Relaxed structures: YScO3

In YScO3, every Sc atom was replaced by La or Lu. Each began in the structure of YScO3, and the atoms and the lattice relaxed within its symmetry.

YScO3 (R32), relaxed in r2SCAN:
{"group": "R32", "cell": {"a": 5.575, "c": 14.572}, "sites": [["O", "9d", 0, 0.2794, 0], ["O", "9e", 0, 0.6865, 0.5], ["Sc", "6c", 0, 0, 0.1053], ["Y", "6c", 0, 0, 0.3908]]}

YScO3 (R32), relaxed in r2SCAN+D3(BJ)-ATM:
{"group": "R32", "cell": {"a": 5.566, "c": 14.523}, "sites": [["O", "9d", 0, 0.2793, 0], ["O", "9e", 0, 0.6866, 0.5], ["Sc", "6c", 0, 0, 0.1054], ["Y", "6c", 0, 0, 0.3906]]}

YLaO3 (R32), relaxed in r2SCAN:
{"group": "R32", "cell": {"a": 6.031, "c": 15.266}, "sites": [["La", "6c", 0, 0, 0.1136], ["O", "9d", 0, 0.3074, 0], ["O", "9e", 0, 0.726, 0.5], ["Y", "6c", 0, 0, 0.3917]]}

YLaO3 (R32), relaxed in PBEsol:
{"group": "R32", "cell": {"a": 5.992, "c": 15.112}, "sites": [["La", "6c", 0, 0, 0.1137], ["O", "9d", 0, 0.3056, 0], ["O", "9e", 0, 0.7263, 0.5], ["Y", "6c", 0, 0, 0.3914]]}

YLaO3 (R32), relaxed in r2SCAN+D3(BJ)-ATM:
{"group": "R32", "cell": {"a": 6.023, "c": 15.192}, "sites": [["La", "6c", 0, 0, 0.114], ["O", "9d", 0, 0.3072, 0], ["O", "9e", 0, 0.7262, 0.5], ["Y", "6c", 0, 0, 0.3915]]}

YLuO3 (R32), relaxed in r2SCAN:
{"group": "R32", "cell": {"a": 5.709, "c": 14.954}, "sites": [["Lu", "6c", 0, 0, 0.1073], ["O", "9d", 0, 0.2882, 0], ["O", "9e", 0, 0.7006, 0.5], ["Y", "6c", 0, 0, 0.3915]]}

YLuO3 (R32), relaxed in r2SCAN+D3(BJ)-ATM:
{"group": "R32", "cell": {"a": 5.7, "c": 14.905}, "sites": [["Lu", "6c", 0, 0, 0.1074], ["O", "9d", 0, 0.2881, 0], ["O", "9e", 0, 0.7008, 0.5], ["Y", "6c", 0, 0, 0.3914]]}

YLuO3 (R32), held on the lattice of YScO3, relaxed in r2SCAN:
{"group": "R32", "cell": {"a": 5.575, "c": 14.572}, "sites": [["Lu", "6c", 0, 0, 0.1087], ["O", "9d", 0, 0.2868, 0], ["O", "9e", 0, 0.702, 0.5], ["Y", "6c", 0, 0, 0.3902]]}

YLuO3 (R32), held on the lattice of YScO3, relaxed in PBEsol:
{"group": "R32", "cell": {"a": 5.549, "c": 14.463}, "sites": [["Lu", "6c", 0, 0, 0.1091], ["O", "9d", 0, 0.2863, 0], ["O", "9e", 0, 0.7034, 0.5], ["Y", "6c", 0, 0, 0.3898]]}

YLuO3 (R32), held on the lattice of YScO3, relaxed in r2SCAN+D3(BJ)-ATM:
{"group": "R32", "cell": {"a": 5.566, "c": 14.523}, "sites": [["Lu", "6c", 0, 0, 0.1089], ["O", "9d", 0, 0.2866, 0], ["O", "9e", 0, 0.7022, 0.5], ["Y", "6c", 0, 0, 0.39]]}
